Relaxed structures from a DFT study of Pb on Si's site in Si2ON2 (Cmc21)

They can include metastable forms and reference structures, such as a clean host or a free molecule. Learned potentials proposed many of the starting structures, and made any amorphous part.

A periodic cell (N64O32PbSi63, charge -2), relaxed in r2SCAN:
160
Lattice="-8.8846 0 9.712 8.8846 0 9.712 -8.8846 11.0019 0" pbc="T T T"
N -6.335 7.532 0.74
O -0.822 1.532 1.253
Si -2.969 1.937 2.448
Si -1.573 4.661 2.428
Si -6.027 7.451 2.422
Si -7.354 10.194 2.381
Si -10.504 10.227 2.463
O -4.453 7.132 2.724
O -8.936 9.936 2.762
N 1.976 0.688 3.163
N -2.49 3.432 3.19
N -6.955 6.204 3.179
N -6.429 8.941 3.191
N -2.173 0.634 3.281
Si 1.558 0.821 4.814
Si -5.993 3.597 4.817
Si -6.03 9.086 4.846
Si -1.617 0.83 4.864
Si -2.852 3.601 4.861
Si -7.31 6.329 4.858
Si -1.567 6.353 4.861
Si -11.761 9.097 4.878
O -0.024 1.119 5.036
O -4.424 3.961 5.07
O -8.881 6.658 5.125
O -4.452 9.414 5.119
N -6.305 2.074 5.524
N -2.426 2.127 5.643
N 2.457 2.061 5.616
N -6.941 4.813 5.604
N -1.945 4.855 5.626
N -6.378 7.567 5.61
N -2.484 7.596 5.635
N -6.957 10.323 5.611
N -10.859 10.336 5.662
Si -5.906 1.91 7.204
Si 2.84 1.911 7.28
Si -2.765 1.98 7.308
Si -7.305 4.64 7.283
Si -10.474 4.677 7.325
Si -1.546 4.714 7.291
Si 1.59 4.677 7.273
Si -11.752 7.435 7.313
Si -6.022 7.418 7.283
Si -2.86 7.45 7.307
Si -10.471 10.184 7.321
Si -7.334 10.175 7.276
Si -1.554 10.238 7.376
O 4.418 1.593 7.499
O -4.329 1.778 7.512
O -8.895 4.34 7.535
O 0.02 4.395 7.503
O -4.439 7.132 7.541
O -8.9 9.836 7.542
N -6.624 0.557 7.747
N 1.918 0.677 8.05
N -6.365 3.409 8.024
N 2.456 3.41 8.039
N -6.953 6.172 8.028
N 1.968 6.162 8.038
N -6.418 8.927 8.028
N -1.914 0.698 8.079
N -2.362 3.45 8.09
N -10.825 6.197 8.071
N -1.941 6.205 8.062
N -11.397 8.944 8.076
N -2.482 8.953 8.075
Pb -7.895 1.24 9.516
Si 1.568 0.839 9.726
Si -5.892 3.603 9.703
Si -2.81 3.628 9.732
Si 2.795 3.622 9.713
Si 5.821 3.635 9.73
Si -7.328 6.299 9.706
Si -1.555 6.36 9.734
Si 1.568 6.351 9.705
Si -14.976 9.113 9.707
Si -11.804 9.096 9.744
Si -6.062 9.067 9.701
Si -2.91 9.065 9.738
Si -1.585 0.85 9.758
O -4.346 4.121 9.837
Si -10.489 6.319 9.75
Si 6.981 0.936 9.933
O 4.302 4.205 9.887
O 0.005 6.753 9.927
O -13.372 9.414 9.949
O -4.491 9.36 9.935
O -0.005 1.167 10.007
O -8.905 6.606 9.979
N 5.749 2.068 10.419
N -6.418 7.556 10.447
N -2.51 2.105 10.512
N 2.512 2.086 10.468
N -6.081 2.16 10.508
N -10.894 4.799 10.484
N -6.909 4.811 10.451
N -1.865 4.844 10.506
N 1.795 4.81 10.454
N -11.398 7.585 10.501
N -2.515 7.564 10.491
N -15.966 10.221 10.459
N -10.865 10.342 10.504
N -6.962 10.321 10.461
N -2.082 10.32 10.521
Si -5.942 1.926 12.139
Si -7.29 4.649 12.123
Si 1.53 4.703 12.145
Si -6.019 7.405 12.111
Si -7.322 10.171 12.139
Si -2.856 1.936 12.198
Si 2.831 1.947 12.163
Si -1.573 4.695 12.189
Si -11.766 7.44 12.177
Si -2.875 7.433 12.168
Si -10.456 10.184 12.17
O -8.876 4.383 12.366
O -4.448 7.075 12.367
O -8.89 9.803 12.37
O -0.018 4.365 12.493
O -4.391 1.583 12.56
O 4.356 1.657 12.595
N -6.362 8.922 12.846
N -1.888 0.703 12.934
N 1.877 0.697 12.87
N -6.371 3.435 12.92
N -2.502 3.457 12.938
N 2.475 3.479 12.866
N -10.83 6.188 12.905
N -6.941 6.174 12.877
N -1.953 6.199 12.934
N -2.503 8.925 12.927
N -11.381 8.954 12.939
Si -7.301 6.315 14.549
Si -6.017 9.043 14.525
Si -1.54 0.85 14.621
Si 1.592 0.815 14.575
Si -6.021 3.562 14.578
Si -2.871 3.587 14.614
Si -1.573 6.347 14.604
Si -11.753 9.117 14.615
O -8.872 6.662 14.806
O -4.457 9.394 14.819
O 0.028 1.185 14.87
O -4.448 3.876 14.867
N -7.029 10.225 15.196
N -6.937 4.815 15.317
N -6.353 7.532 15.297
N -2.464 2.091 15.379
N -1.958 4.842 15.361
N -2.485 7.593 15.358
N -10.84 10.362 15.397
Si -7.248 10.155 16.92
Si -2.886 1.94 17.048
Si -6.003 7.404 16.986
O -4.43 7.073 17.234
O -8.854 9.959 17.258
N -6.417 8.874 17.728
N -2.568 3.469 17.787
N -1.985 0.728 17.886

A periodic cell (N64O32PbSi63, charge -4), relaxed in r2SCAN:
160
Lattice="-8.8846 0 9.712 8.8846 0 9.712 -8.8846 11.0019 0" pbc="T T T"
N -6.338 7.539 0.727
O -1.062 1.069 1.902
Si -2.694 1.758 2.381
Si -1.547 4.593 2.409
Si -6.035 7.47 2.411
Si -7.377 10.211 2.359
Si -10.433 10.338 2.456
O -4.467 7.096 2.715
O -8.906 9.871 2.866
N 1.942 0.704 3.173
N -2.332 3.3 3.196
N -6.973 6.218 3.157
N -6.406 8.957 3.185
N -2.509 0.396 3.508
Si 1.484 0.831 4.801
Si -2.813 3.494 4.827
Si -5.952 3.616 4.805
Si -1.587 6.271 4.849
Si -7.32 6.35 4.833
Si -11.736 9.059 4.831
Si -6.045 9.109 4.833
Si -1.711 0.717 4.93
Si -2.877 9.04 4.861
O -0.109 1.087 5.015
O -4.372 3.939 4.997
O -8.902 6.616 5.097
O -4.451 9.382 5.103
N -6.308 2.119 5.549
N 2.367 2.091 5.611
N -1.92 4.761 5.61
N -6.87 4.863 5.579
N -2.527 7.508 5.601
N -6.424 7.603 5.607
N -6.967 10.347 5.616
N -2.504 2.042 5.695
N -10.824 10.217 5.732
Si -6.012 1.948 7.262
Si -2.886 1.878 7.338
Si 2.797 1.95 7.262
Si -1.58 4.622 7.284
Si -7.247 4.702 7.253
Si 1.564 4.715 7.275
Si -11.779 7.386 7.292
Si -6.036 7.448 7.269
Si -2.888 7.368 7.281
Si -1.605 10.141 7.301
Si -7.328 10.195 7.284
O -8.848 4.392 7.402
Si -10.461 10.107 7.367
O 4.369 1.656 7.458
O 0 4.357 7.523
O -4.473 7.067 7.501
O -4.451 1.549 7.562
O -8.876 9.823 7.616
N -7.116 0.84 7.823
N 6.776 0.57 8.036
N 1.894 0.707 8.045
N -6.208 3.542 7.969
N 2.447 3.455 8.028
N -10.863 6.128 8.044
N -1.977 6.118 8.043
N -6.978 6.23 8.026
N 1.916 6.222 8.027
N -2.506 8.851 8.034
N -6.378 8.963 8.025
N -1.961 0.628 8.096
N -2.451 3.374 8.076
N -11.377 8.861 8.099
Pb -8.369 2.049 9.353
Si 1.558 0.856 9.725
Si 5.927 3.52 9.679
Si -5.909 3.605 9.712
Si -2.828 3.562 9.737
Si 2.834 3.615 9.693
Si -10.495 6.26 9.72
Si -7.323 6.339 9.708
Si -1.573 6.288 9.715
Si 1.566 6.361 9.709
Si -2.885 9.001 9.715
Si -6.036 9.095 9.704
Si -14.994 9.164 9.747
Si -1.598 0.788 9.759
Si -11.807 9.03 9.751
Si 7.318 0.756 9.86
O -4.343 4.066 9.92
O 4.385 4.052 9.856
O -0.015 6.691 9.931
O -4.464 9.346 9.932
O -0.024 1.142 10.001
O -8.916 6.596 9.951
O -13.357 9.39 9.971
N 6.093 1.992 10.331
N 1.87 4.825 10.449
N -2.535 2.032 10.499
N 2.489 2.103 10.45
N -6.185 2.157 10.475
N -10.863 4.745 10.461
N -1.839 4.757 10.475
N -6.833 4.889 10.462
N -11.415 7.507 10.487
N -2.559 7.468 10.453
N -6.446 7.611 10.469
N -15.974 10.241 10.468
N -2.004 10.185 10.491
N -10.835 10.265 10.494
N -6.935 10.35 10.467
Si -6.002 1.918 12.093
Si 2.932 1.965 12.125
Si -7.247 4.689 12.114
Si 1.559 4.697 12.133
Si -6.01 7.446 12.131
Si -2.852 7.417 12.15
Si -2.895 1.88 12.178
Si -1.563 4.636 12.164
Si -11.775 7.363 12.158
Si -10.446 10.132 12.161
Si -7.285 10.211 12.151
O 4.486 1.761 12.35
O -8.833 4.4 12.304
O 0.005 4.332 12.448
O -4.447 7.095 12.366
O -8.86 9.847 12.385
O -4.438 1.57 12.516
N -1.935 0.64 12.903
N 1.972 0.722 12.882
N -6.373 3.45 12.907
N -2.497 3.396 12.908
N 2.51 3.481 12.859
N -10.859 6.102 12.894
N -1.97 6.131 12.9
N -6.932 6.21 12.894
N -11.361 8.874 12.905
N -2.42 8.863 12.907
N -6.361 8.958 12.885
Si -1.554 0.788 14.582
Si 1.614 0.858 14.58
Si -2.889 3.527 14.582
Si -6.051 3.57 14.566
Si -7.313 6.35 14.56
Si -1.597 6.301 14.568
Si -6.011 9.101 14.572
O 0.016 1.163 14.78
O -4.464 3.84 14.844
O -8.902 6.639 14.783
O -4.432 9.357 14.823
N -2.504 2.019 15.322
N -6.939 4.847 15.32
N -1.968 4.785 15.312
N -2.519 7.526 15.337
N -6.413 7.593 15.324
N -10.812 10.264 15.303
N -6.943 10.329 15.298
Si -2.904 1.85 17.007
Si -1.571 4.632 16.978
Si -6.045 7.495 17.008
Si -7.353 10.273 17.022
O -4.476 7.103 17.238
O -8.913 9.808 17.188
N -2.493 3.392 17.72
N -6.39 9.003 17.742

A periodic cell (N32O16PbSi31, charge -4), relaxed in r2SCAN:
80
Lattice="8.8846 -5.5009 0 -8.8846 -5.5009 0 0 -5.5009 -9.712" pbc="T T T"
Si -2.887 -13.059 -9.702
Si -1.604 -10.267 -9.696
Si 2.801 -7.303 -9.705
O -4.439 -12.62 -9.552
O 4.541 -12.462 -9.569
Si 7.531 -10.314 -9.499
O -0.021 -9.926 -9.48
N 2.715 -14.334 -8.973
N -1.943 -11.79 -8.957
N -7.034 -11.704 -8.987
N 2.049 -11.609 -8.983
N -2.561 -9.046 -8.969
N 2.5 -8.9 -9.008
N -1.859 -6.388 -8.967
N 6.309 -9.056 -8.943
O 8.409 -10.297 -7.976
Si -5.955 -9.04 -7.356
Si 1.529 -6.222 -7.387
Si -1.537 -11.9 -7.292
Si 1.645 -11.785 -7.321
Si 5.986 -9.167 -7.268
Si -2.828 -9.078 -7.259
Si 2.834 -8.975 -7.326
Si -1.342 -6.175 -7.322
O 0.061 -12.148 -7.114
O 4.387 -9.322 -7.036
O -4.395 -9.378 -6.928
O 0.091 -6.795 -6.753
N -6.888 -10.249 -6.551
N 1.926 -10.25 -6.566
N 2.556 -7.461 -6.587
N -2.411 -13.162 -6.52
N 2.546 -13.015 -6.542
N -1.924 -10.389 -6.543
N -2.371 -7.603 -6.545
N 6.596 -10.489 -6.371
Si -1.551 -10.215 -4.866
Si 1.609 -10.114 -4.873
Si -2.834 -7.479 -4.915
Si 6.072 -7.473 -4.864
Si -6.012 -7.379 -4.879
Si 2.923 -7.346 -4.945
Si 1.559 -4.628 -4.926
Si -1.646 -4.761 -4.847
O 4.512 -7.067 -4.659
O -0.05 -4.414 -4.697
O 0.015 -9.83 -4.637
O -4.415 -7.154 -4.629
N 2.561 -8.846 -4.192
N -1.876 -11.748 -4.133
N 1.977 -11.628 -4.137
N -2.496 -8.993 -4.11
N 6.392 -8.979 -4.074
N -6.479 -8.858 -4.115
N -1.956 -6.261 -4.057
N 2.031 -6.099 -4.143
Si 2.883 -9.019 -2.493
Si 1.671 -6.252 -2.48
Si -2.88 -9.183 -2.425
Si -1.542 -6.413 -2.419
Si 7.291 -6.366 -2.421
Si -7.339 -6.182 -2.423
Si -2.866 -3.656 -2.419
Si 2.817 -3.452 -2.448
O -0.005 -12.165 -2.25
O -4.498 -9.296 -2.251
O 0.077 -6.603 -2.303
O 4.438 -9.466 -2.225
N 1.774 -10.113 -1.911
N 2.696 -7.434 -1.772
N -2.123 -10.467 -1.673
N -2.4 -7.686 -1.651
N 6.446 -7.687 -1.679
N -6.394 -7.448 -1.704
N -1.964 -4.919 -1.658
N 1.915 -4.729 -1.704
Pb 0.555 -8.868 -0.391
Si 2.979 -7.385 -0.02
Si 1.589 -4.633 -0.016
Si -2.831 -1.997 -0.01

A periodic cell (N32O16PbSi31, charge -3, atomic moments summing to 0.6 μB), relaxed in r2SCAN:
80
Lattice="8.8846 -5.5009 0 -8.8846 -5.5009 0 0 -5.5009 -9.712" pbc="T T T"
Si -2.938 -12.981 -9.708
Si -1.6 -10.233 -9.699
O 4.533 -12.396 -9.63
O -4.483 -12.543 -9.53
Si 7.324 -10.274 -9.536
O -0.02 -9.896 -9.465
N 2.809 -14.323 -8.962
N -1.952 -11.754 -8.957
N -7.082 -11.693 -9
N 2.005 -11.633 -8.994
N -2.567 -9.017 -8.967
N 6.229 -8.995 -8.961
N 2.502 -8.902 -9.009
N -1.927 -6.354 -8.969
O 8.342 -10.196 -8.118
Si 1.562 -6.233 -7.375
Si -1.356 -6.14 -7.351
Si -1.539 -11.867 -7.293
Si 1.628 -11.795 -7.32
Si 5.969 -9.114 -7.259
Si -5.909 -9.032 -7.328
Si -2.801 -9.045 -7.251
Si 2.832 -8.99 -7.327
O 0.049 -12.165 -7.104
O 4.383 -9.324 -7.012
O -4.359 -9.355 -6.885
O 0.086 -6.696 -6.778
N 2.556 -13.012 -6.55
N -6.865 -10.251 -6.562
N 1.918 -10.259 -6.575
N 2.544 -7.477 -6.584
N -2.44 -13.108 -6.519
N -1.89 -10.35 -6.539
N -2.348 -7.563 -6.544
N 6.664 -10.419 -6.399
Si -1.533 -10.182 -4.859
Si 1.617 -10.129 -4.881
Si -5.983 -7.391 -4.887
Si -2.807 -7.438 -4.909
Si 2.912 -7.357 -4.934
Si 6.06 -7.433 -4.854
Si -1.612 -4.716 -4.852
Si 1.58 -4.632 -4.926
O -0.02 -4.371 -4.708
O 0.034 -9.828 -4.613
O -4.393 -7.128 -4.638
O 4.494 -7.053 -4.645
N 1.978 -11.653 -4.161
N 2.57 -8.867 -4.193
N -1.907 -11.694 -4.104
N -2.464 -8.953 -4.097
N -6.426 -8.88 -4.125
N 6.419 -8.937 -4.083
N -1.929 -6.215 -4.059
N 1.993 -6.123 -4.138
Si 2.901 -9.039 -2.5
Si 1.628 -6.278 -2.471
Si -7.309 -6.232 -2.458
Si 2.838 -3.495 -2.452
Si -2.873 -9.133 -2.421
Si -1.551 -6.383 -2.412
Si 7.312 -6.339 -2.408
Si -2.84 -3.619 -2.431
O 0.009 -12.144 -2.247
O -4.475 -9.35 -2.24
O 4.467 -9.413 -2.23
O 0.05 -6.654 -2.218
N 1.866 -10.193 -1.911
N -2.458 -7.629 -1.653
N 6.455 -7.647 -1.681
N -6.393 -7.494 -1.712
N 2.6 -7.49 -1.736
N -1.945 -4.878 -1.662
N 1.914 -4.755 -1.707
N -2.058 -10.402 -1.631
Pb 0.716 -9.152 -0.275
Si 2.993 -7.36 -0.024
Si 1.579 -4.635 -0.02
Si -2.854 -1.987 -0.023
Si 2.774 -1.8 -0.003

A periodic cell (N64O32PbSi63, charge -3, atomic moments summing to 0.6 μB), relaxed in r2SCAN:
160
Lattice="-8.8846 0 9.712 8.8846 0 9.712 -8.8846 11.0019 0" pbc="T T T"
N -6.344 7.547 0.732
O -0.572 0.739 1.571
Si -1.568 4.635 2.421
Si -6.021 7.468 2.413
Si -7.356 10.206 2.361
Si -10.289 10.342 2.355
Si -2.928 1.882 2.457
O -4.456 7.068 2.7
O -8.85 9.749 2.918
N 1.973 0.698 3.175
N -2.471 3.396 3.194
N -6.962 6.221 3.171
N -6.353 8.964 3.173
N -2.237 0.581 3.323
Si 1.534 0.83 4.808
Si -5.995 3.609 4.826
Si -7.327 6.35 4.843
Si -1.571 6.307 4.85
Si -6.036 9.101 4.834
Si -1.644 0.787 4.876
Si -2.854 3.557 4.86
Si -2.888 9.059 4.873
O -0.052 1.124 5.04
O -4.42 3.947 5.063
O -8.904 6.629 5.112
O -4.455 9.386 5.138
N -6.333 2.1 5.55
N 2.426 2.081 5.62
N -6.922 4.846 5.598
N -1.924 4.798 5.611
N -2.519 7.529 5.601
N -6.42 7.593 5.607
N -6.956 10.339 5.612
N -2.495 2.072 5.652
N -10.848 10.291 5.666
Si -6.008 1.926 7.254
Si -2.868 1.904 7.307
Si 2.818 1.936 7.279
Si -1.564 4.647 7.283
Si -7.283 4.683 7.274
Si 1.576 4.703 7.281
Si -11.773 7.409 7.284
Si -6.047 7.435 7.273
Si -2.898 7.374 7.274
Si -10.482 10.145 7.317
Si -1.612 10.143 7.319
Si -7.341 10.189 7.272
O -4.436 1.599 7.524
O 4.388 1.626 7.515
O -8.871 4.34 7.498
O 0.01 4.357 7.523
O -4.48 7.061 7.503
O -8.902 9.841 7.559
N -7.048 0.772 7.828
N 1.892 0.698 8.045
N 2.469 3.447 8.04
N -6.295 3.487 8.012
N -1.967 6.141 8.039
N -10.856 6.151 8.045
N -6.982 6.207 8.033
N 1.931 6.208 8.031
N -6.422 8.942 8.028
N -2.545 8.866 8.025
N 6.814 0.598 8.081
N -1.967 0.652 8.074
N -2.438 3.391 8.059
N -11.389 8.897 8.072
Pb -8.194 1.84 9.466
Si -1.621 0.806 9.745
Si 1.527 0.839 9.718
Si 5.961 3.522 9.721
Si -5.874 3.625 9.723
Si -2.821 3.588 9.722
Si 2.831 3.598 9.711
Si -10.498 6.291 9.72
Si -7.336 6.321 9.713
Si -1.574 6.303 9.714
Si 1.569 6.362 9.709
Si -2.945 8.98 9.701
Si -11.811 9.057 9.732
Si -6.083 9.076 9.705
Si -14.994 9.16 9.741
Si 7.286 0.707 9.881
O 4.399 3.951 9.929
O -4.333 4.138 9.866
O -0.012 6.692 9.934
O -4.513 9.335 9.926
O -0.047 1.152 9.987
O -8.92 6.605 9.961
O -13.365 9.399 9.952
N 6.219 2.011 10.466
N -2.55 2.058 10.494
N 2.447 2.089 10.464
N -6.075 2.163 10.488
N -10.861 4.774 10.468
N -6.884 4.847 10.463
N -1.838 4.772 10.477
N 1.889 4.83 10.456
N -11.412 7.54 10.48
N -2.572 7.472 10.453
N -6.453 7.583 10.472
N -2.071 10.163 10.462
N -15.967 10.263 10.455
N -10.859 10.293 10.491
N -6.983 10.332 10.467
Si -5.963 1.92 12.12
Si 2.806 1.954 12.144
Si -7.276 4.669 12.13
Si 1.555 4.716 12.137
Si -6.017 7.435 12.134
Si -2.877 1.905 12.185
Si -1.564 4.668 12.167
Si -11.775 7.394 12.154
Si -2.855 7.46 12.155
Si -10.473 10.15 12.159
Si -7.333 10.184 12.151
O -8.866 4.362 12.343
O 4.362 1.675 12.417
O 0.003 4.358 12.444
O -4.447 7.122 12.384
O -8.899 9.81 12.383
O -4.411 1.587 12.565
N -1.917 0.665 12.911
N 1.883 0.706 12.89
N -6.378 3.442 12.916
N -2.483 3.42 12.917
N 2.478 3.48 12.876
N -10.83 6.152 12.891
N -6.941 6.192 12.892
N -1.97 6.166 12.906
N -11.399 8.907 12.91
N -6.386 8.947 12.88
N -2.427 8.936 12.88
Si -2.846 9.079 14.518
Si -1.567 0.802 14.598
Si 1.579 0.837 14.596
Si -2.88 3.548 14.59
Si -6.033 3.572 14.575
Si -7.303 6.34 14.564
Si -1.595 6.318 14.575
Si -6.011 9.089 14.56
O -0.002 1.166 14.837
O -4.452 3.872 14.843
O -8.886 6.651 14.801
O -4.433 9.387 14.787
N -2.507 2.04 15.344
N -6.935 4.837 15.326
N -1.959 4.8 15.335
N -6.386 7.578 15.317
N -2.51 7.559 15.33
N -10.835 10.288 15.33
N -6.966 10.3 15.287
Si -2.896 1.864 17.026
Si -1.58 4.64 17.005
Si -6.032 7.473 17.004
Si -7.346 10.227 17.005
O -4.462 7.096 17.236
O -8.919 9.811 17.207
N -6.396 8.973 17.739
N -2.497 3.391 17.763

A periodic cell (N32O16PbSi31), relaxed in HSE06:
80
Lattice="8.8846 -5.5009 0 -8.8846 -5.5009 0 0 -5.5009 -9.712" pbc="T T T"
Si -2.989 -12.876 -9.708
Si -1.563 -10.181 -9.691
Si 7.097 -10.08 -9.654
Si -2.808 -7.398 -9.702
O 4.53 -12.435 -9.552
O -4.549 -12.45 -9.537
O 0.019 -9.894 -9.444
O -0.392 -14.865 -9.241
N 1.959 -11.734 -8.978
N 2.579 -9.028 -8.982
N -1.994 -11.684 -8.943
N 6.991 -11.649 -8.937
N -6.066 -8.866 -8.917
N -2.475 -8.912 -8.936
N 6.041 -8.923 -8.947
N 1.754 -6.447 -8.921
Si 1.579 -11.886 -7.306
Si -1.558 -11.841 -7.284
Si -5.897 -9.094 -7.251
Si -2.81 -9.074 -7.251
Si 2.85 -9.125 -7.283
Si -1.574 -6.285 -7.25
Si 5.921 -9.053 -7.238
Si 1.546 -6.386 -7.25
O 0.005 -12.225 -7.083
O -4.353 -9.438 -6.9
O 4.39 -9.419 -6.873
O -0.025 -6.591 -6.894
N 1.902 -10.36 -6.564
N -6.888 -10.348 -6.576
N 2.538 -13.096 -6.539
N -2.514 -13.048 -6.517
N -1.854 -10.31 -6.524
N 6.896 -10.284 -6.522
N 2.485 -7.613 -6.537
N -2.488 -7.548 -6.519
Si 1.594 -10.203 -4.88
Si -5.993 -7.47 -4.879
Si 2.903 -7.439 -4.889
Si -1.565 -4.654 -4.86
Si 1.587 -4.71 -4.898
Si -1.526 -10.154 -4.843
Si -2.858 -7.408 -4.845
Si 6.035 -7.394 -4.839
O 0.02 -4.37 -4.663
O 0.042 -9.834 -4.576
O -4.435 -7.125 -4.591
O 4.461 -7.073 -4.61
N 1.914 -11.756 -4.191
N 2.585 -8.967 -4.183
N -1.931 -11.652 -4.081
N -6.374 -8.981 -4.13
N -2.453 -8.91 -4.09
N 6.441 -8.896 -4.086
N -1.959 -6.152 -4.086
N 1.946 -6.221 -4.125
Si 2.951 -9.082 -2.52
Si -7.308 -6.399 -2.528
Si 2.862 -3.629 -2.456
Si -2.879 -9.063 -2.431
Si 1.573 -6.38 -2.45
Si -1.573 -6.336 -2.416
Si 7.321 -6.3 -2.407
Si -2.806 -3.567 -2.418
O 0.009 -12.112 -2.173
O -4.446 -9.417 -2.218
O 4.505 -9.383 -2.195
O -0.002 -6.703 -2.205
N 1.985 -10.356 -1.966
N -6.432 -7.633 -1.705
N -2.533 -7.556 -1.656
N 2.516 -7.619 -1.686
N 6.456 -7.573 -1.653
N 1.946 -4.873 -1.69
N -1.906 -4.82 -1.655
N -1.98 -10.307 -1.638
Pb 1.399 -10.085 -0.028
Si 2.986 -7.385 -0.025
Si 1.588 -4.728 -0.01
Si 2.815 -1.992 -0.023

A periodic cell (N32O16PbSi31, charge -1, net moment 1 μB), relaxed in HSE06:
80
Lattice="8.8846 -5.5009 0 -8.8846 -5.5009 0 0 -5.5009 -9.712" pbc="T T T"
Si -3.048 -12.857 -9.697
Si -1.549 -10.183 -9.68
Si -2.802 -7.391 -9.699
O 4.524 -12.479 -9.612
O -4.591 -12.395 -9.567
Si 7.053 -10.028 -9.568
O 0.039 -9.931 -9.438
N 1.98 -11.76 -8.989
N 2.584 -9.029 -8.993
N -6.091 -8.922 -8.952
N 1.721 -6.42 -8.955
O -0.579 -14.786 -8.885
N -2.019 -11.678 -8.935
N 6.928 -11.626 -8.909
N -2.444 -8.903 -8.928
N 5.885 -8.914 -8.947
Si 1.59 -11.907 -7.32
Si -1.555 -11.838 -7.284
Si -5.906 -9.129 -7.308
Si 2.829 -9.118 -7.292
Si 1.527 -6.375 -7.304
Si -2.809 -9.07 -7.248
Si 5.882 -9.032 -7.227
Si -1.595 -6.265 -7.241
O 0.009 -12.211 -7.091
O -4.35 -9.446 -6.926
O -0.044 -6.559 -6.898
O 4.36 -9.384 -6.819
N 2.536 -13.131 -6.563
N -6.87 -10.373 -6.579
N 1.909 -10.379 -6.577
N -2.509 -13.035 -6.507
N -1.851 -10.305 -6.513
N 6.836 -10.281 -6.499
N 2.442 -7.615 -6.549
N -2.484 -7.549 -6.504
Si 1.621 -10.232 -4.887
Si -5.997 -7.513 -4.906
Si 2.899 -7.461 -4.91
Si 1.598 -4.743 -4.915
Si -1.565 -4.645 -4.862
Si -1.507 -10.141 -4.834
Si -2.856 -7.405 -4.835
Si 6.047 -7.369 -4.826
O 0.027 -4.4 -4.686
O 0.067 -9.846 -4.578
O -4.439 -7.159 -4.598
O 4.461 -7.08 -4.63
N 1.908 -11.804 -4.231
N 2.612 -8.991 -4.199
N -6.365 -9.019 -4.141
N -2.415 -8.89 -4.067
N 6.505 -8.856 -4.077
N 1.945 -6.25 -4.132
N -1.981 -6.133 -4.072
N -1.941 -11.616 -4.049
Si 3.01 -9.118 -2.532
Si -7.231 -6.403 -2.542
Si 1.576 -6.418 -2.457
Si 2.868 -3.666 -2.463
Si -2.866 -9.051 -2.41
Si -1.578 -6.328 -2.407
Si 7.369 -6.243 -2.375
Si -2.728 -3.52 -2.412
O 0.064 -12.018 -2.208
O -4.43 -9.441 -2.243
O 4.587 -9.267 -2.222
O -0.01 -6.719 -2.218
N 2.257 -10.474 -1.964
N -6.453 -7.694 -1.715
N 2.501 -7.662 -1.706
N 1.961 -4.914 -1.696
N -1.951 -10.259 -1.582
N -2.553 -7.534 -1.641
N 6.551 -7.545 -1.627
N -1.876 -4.804 -1.649
Pb 1.174 -10.012 -0.162
Si 2.976 -7.455 -0.036
Si 1.616 -4.75 -0.013
Si 2.77 -1.961 -0.03

A periodic cell (N32O16PbSi31, charge -2), relaxed in HSE06:
80
Lattice="8.8846 -5.5009 0 -8.8846 -5.5009 0 0 -5.5009 -9.712" pbc="T T T"
Si -2.934 -12.957 -9.692
Si -1.561 -10.242 -9.689
Si -2.862 -7.529 -9.704
O 4.521 -12.473 -9.616
O -4.458 -12.497 -9.531
Si 7.126 -10.292 -9.504
O 0.009 -9.878 -9.478
N 2.618 -14.293 -8.997
N 1.99 -11.639 -8.998
N 2.576 -8.94 -9.004
N 1.83 -6.256 -9.014
N -1.92 -11.763 -8.94
N -2.532 -9.035 -8.936
N 6.126 -8.996 -8.935
N -2.055 -6.335 -8.86
O -0.384 -15.572 -8.733
Si -6.01 -9.055 -7.379
Si 1.532 -6.261 -7.419
Si -1.532 -11.883 -7.271
Si 1.629 -11.807 -7.317
Si 2.836 -9.01 -7.309
Si -2.875 -9.137 -7.245
Si 5.945 -9.108 -7.228
Si -1.546 -6.369 -7.237
O 0.05 -12.164 -7.084
O -4.443 -9.416 -7.002
O 4.383 -9.346 -6.908
O 0.001 -6.648 -6.904
N 2.549 -13.038 -6.554
N -6.945 -10.269 -6.59
N 1.924 -10.282 -6.568
N 2.484 -7.502 -6.577
N -2.425 -13.124 -6.494
N -1.94 -10.387 -6.497
N 6.815 -10.393 -6.478
N -2.442 -7.655 -6.475
Si 1.626 -10.157 -4.871
Si -5.998 -7.422 -4.887
Si 2.908 -7.379 -4.941
Si -1.575 -4.714 -4.856
Si 1.59 -4.653 -4.931
Si -1.527 -10.207 -4.829
Si -2.842 -7.482 -4.823
Si 6.058 -7.435 -4.83
O 4.492 -7.066 -4.66
O 0 -4.385 -4.658
O 0.037 -9.854 -4.623
O -4.411 -7.164 -4.597
N 1.98 -11.682 -4.153
N 2.579 -8.887 -4.195
N 2.008 -6.137 -4.151
N 6.43 -8.95 -4.081
N -6.394 -8.919 -4.129
N -1.947 -6.214 -4.072
N -1.913 -11.701 -4.045
N -2.435 -8.976 -4.04
Si 2.92 -9.057 -2.508
Si 1.648 -6.268 -2.488
Si 2.887 -3.522 -2.454
Si -2.835 -9.137 -2.371
Si -1.542 -6.371 -2.416
Si 7.373 -6.364 -2.367
Si -7.259 -6.251 -2.438
Si -2.822 -3.62 -2.419
O 0.059 -6.601 -2.267
O 0.055 -12.168 -2.215
O -4.424 -9.412 -2.212
O 4.488 -9.388 -2.216
N 1.894 -10.207 -1.903
N -6.33 -7.52 -1.718
N 2.602 -7.495 -1.75
N 1.953 -4.766 -1.705
N 6.492 -7.651 -1.64
N -2.434 -7.626 -1.633
N -1.943 -4.884 -1.647
N -1.943 -10.386 -1.547
Pb 0.654 -8.924 -0.49
Si 2.974 -7.356 -0.034
Si 1.61 -4.632 -0.022
Si 2.816 -1.829 -0.001
